Crystal record: LaCoAs3 (C2/m)

LaCoAs3 was modelled from LaCoP3 (C2/m; itself made from LaCoN3 by substitution) by replacing P by As.

How was it computed?
We optimised the atoms and lattice with plane-wave PBEsol in VASP, keeping the symmetry.

Computing times, on virtual CPUs of a shared server
Method | k-points | One run
PBEsol (VASP) | 8×8×3 | 4.8 min on 16 CPUs
One run is the wall time to compute the 10-atom cell from scratch, at fixed geometry with those k-points, plus any analysis of its bands, orbitals and charges, which differs between methods.

A machine-learned potential finds that this structure, once disturbed, distorts and gains at least 185 meV per atom. The density of states is a broadened average over interpolated bands, and can be 20% or more from the value at the Fermi level itself. The spins were started parallel, and another order may lie lower.

What does the calculation predict?
Property | PBEsol
Formation energy (eV/atom) | −0.349
Spin moment per atom (μB) | 0.10
Volume per atom (Å³) | 23.32
Density of states at E_F (states/eV per atom) | 0.54

It has no band gap in PBEsol, and the states at the Fermi level are mainly Co d and As p. The machine-learned potential MACE-MPA-0 has no result, as it relaxes the crystal to another structure.

Where are the atoms?
Monoclinic, C2/m (No. 12), with a = 9.748 Å, b = 4.770 Å, c = 10.040 Å, β = 92.5°
As 4i (0.312, 0, 0.0131), 4i (0.539, 0, 0.3414), 4i (0.292, 0, 0.4634)
Co 4i (0.513, 0, 0.1238)
La 4i (0.144, 0, 0.7561)